Crystal record: CaPdAuGa2 (I-4m2)

This crystal was built from CaPdCuGa2 (I-4m2) by replacing Cu by Au.

How was it computed?
The geometry is from r2SCAN (our DFT code, 500 eV cutoff) under symmetry constraints. Values from PBEsol (our DFT code) follow a separate relaxation.

Computing times, on virtual CPUs of a shared AMD EPYC server
Method | k-points | One run
r2SCAN (our DFT code) | 10×10×10 | 81 s on 1 CPU
PBEsol (our DFT code) | 10×10×10 | 42 s on 1 CPU
SCAN (VASP) | 10×10×10 | not given
r2SCAN-L (VASP) | 10×10×10 | not given
HSE06 (our DFT code) | 8×8×8 | 58 s on 6 CPUs
PBEsol+DMFT (w2dynamics) | 10×10×10 | not given
One run is the wall time to compute the 5-atom cell from scratch, at fixed geometry with those k-points, plus any analysis of its bands, orbitals and charges, which differs between methods. DMFT's k-points and times are for primitive cells, which can have fewer atoms, and one run covers its bands and all the iterations of its loop.

A machine-learned potential finds that this structure, once disturbed, distorts and gains at least 14 meV per atom. The plasma energy is the unscreened one, from the bands' slopes on the Fermi surface, which was sampled on a fine grid of its own, and not on the k-mesh. It is not the plasmon's energy, which is shifted by transitions between bands. Among metals that have been measured, Drude fits to optical data mostly come within 10% of such values for simple and noble metals. They are up to about 40% lower for transition metals and their compounds, and lower still for strongly correlated ones. The mean over directions is a root mean square. Spin-orbit coupling can matter with Au: in tests on metals with 5d elements, it lowered the plasma energy by 5% typically and 17% at most. The product ρλ of resistivity and mean free path follows from the Fermi surface alone, which was sampled on a fine grid of its own, and not on the k-mesh. It assumes one mean free path λ for all electrons, and gives neither ρ nor λ by itself. The smaller it is, the less resistivity a thin film's or wire's surfaces add. As a guide to real films it is rough: among metals that have been measured, fits to resistivity against thickness match it for some, and are larger for most, at times tenfold. The mean over directions is a harmonic one. Spin-orbit coupling can matter with Au: in tests on W and Pt, it raised ρλ by 10 to 25%.

Where are the atoms?
{"space_group": "I-4m2 (No. 119)", "abc_angstrom": [4.422, 4.422, 10.041], "angles": [90, 90, 90], "sites": [["Ca", "2a", 0, 0, 0], ["Au", "2d", 0.5, 0, 0.25], ["Ga", "4e", 0, 0, 0.3751], ["Pd", "2c", 0, 0.5, 0.25]]}

What does the calculation predict?
Method | Formation energy (eV/atom) | Volume per atom (Å³) | Drude plasma energy (mean over directions), in eV | Resistivity times mean free path, ρλ (mean over directions), in 10⁻¹⁶ Ω m²
r2SCAN | −0.661 | 19.64 | 5.91 | 11.8
PBEsol | −0.628 | 19.21 | 5.90 | 11.0

It has no band gap in r2SCAN. It has none in HSE06 either. Dynamical mean-field theory (PBEsol+DMFT in w2dynamics; U = 5.1 eV and J = 0.7 eV on Pd d) describes the paramagnet at 600 K. Such results depend on U and J. The paramagnet is a Fermi liquid. It has a mass enhancement of 1.0 and no large unscreened d moment.

What is known of its stability?
At 0 K, PBEsol finds no imaginary vibration at the zone centre, though the machine-learned potential PET-OMat-S finds a vibration that is very soft or unstable.